Crystal record: LaCo5Al2 (I4/mmm)

This crystal was derived from YPt5Al2 (I4/mmm) by replacing Y by La, then replacing Pt by Co.

How was it computed?
Structure relaxed by r2SCAN in our DFT code. Relaxed separately: the hybrid HSE06 (our DFT code) and PBEsol (our DFT code).

Computing times, on virtual CPUs of a shared AMD EPYC server
Method | k-points | One run
r2SCAN (our DFT code) | 9×9×9 | 1.8 min on 1 CPU
PBEsol (our DFT code) | 9×9×9 | 60 s on 1 CPU
SCAN (VASP) | 9×9×9 | not given
HSE06 (our DFT code) | 7×7×7 | 49 s on 12 CPUs
PBEsol+DMFT (w2dynamics) | 10×10×10 | not given
One run is the wall time to compute the 8-atom cell from scratch, at fixed geometry with those k-points, plus any analysis of its bands, orbitals and charges, which differs between methods. DMFT's k-points and times are for primitive cells, which can have fewer atoms, and one run covers its bands and all the iterations of its loop.

r2SCAN tends to overstate a metal's moments. HSE06 tends to make a metal's bands too wide and its moments too large, so a GGA is often nearer to measurement. The density of states is a broadened average over interpolated bands, and can be 20% or more from the value at the Fermi level itself. Bulk LaCo5Al2 was computed with parallel spins. At its relaxed geometry under PBEsol, the lower of two antiparallel starts ends within 15 meV per magnetic atom, so the true order is left open. That test may not hold for r2SCAN, which finds much larger moments.

Where are the atoms?
The crystal is tetragonal (I4/mmm). Its primitive cell in POSCAR format:
LaCo5Al2
1.0
0 -4.0879 0
-4.0879 0 0
2.044 -2.044 -6.4271
Al La Co
2 1 5
Direct
0.2546 0.7454 0.4908
0.7454 0.2546 0.5092
0 0 0
0.5 0.5 0
0.6415 0.8585 0.7169
0.3585 0.1415 0.2831
0.1415 0.3585 0.7169
0.8585 0.6415 0.2831

What is known of its stability?
At 0 K, r2SCAN finds no imaginary vibration at the zone centre. In r2SCAN it is unstable against its elements.

What does the calculation predict?
Property | r2SCAN | HSE06 | PBEsol
Formation energy (eV/atom) | 0.047 | n/a | −0.073
Spin moment per atom (μB) | 0.57 | 0.96 | 0.28
Volume per atom (Å³) | 13.43 | n/a | 12.76
Bulk modulus (GPa) | n/a | n/a | 145
Density of states at E_F (states/eV per atom) | 0.78 | 0.45 | 1.01
Shear modulus (GPa) | n/a | n/a | 63

It has no band gap in r2SCAN, and the states at the Fermi level are mainly Co d. It has none in HSE06 either. The machine-learned potential PET-OMat-S disagrees on the shear modulus, giving 44 GPa. Dynamical mean-field theory (PBEsol+DMFT in w2dynamics; U = 7.3 eV and J = 0.88 eV on Co d; no 4f states) describes the paramagnet at 600 K. Such results depend on U and J. The paramagnet is a metal whose quasiparticles are damped, so its mass enhancement is rough. It has a mass enhancement of 3.0 and unscreened d moments of up to 1.2 μB.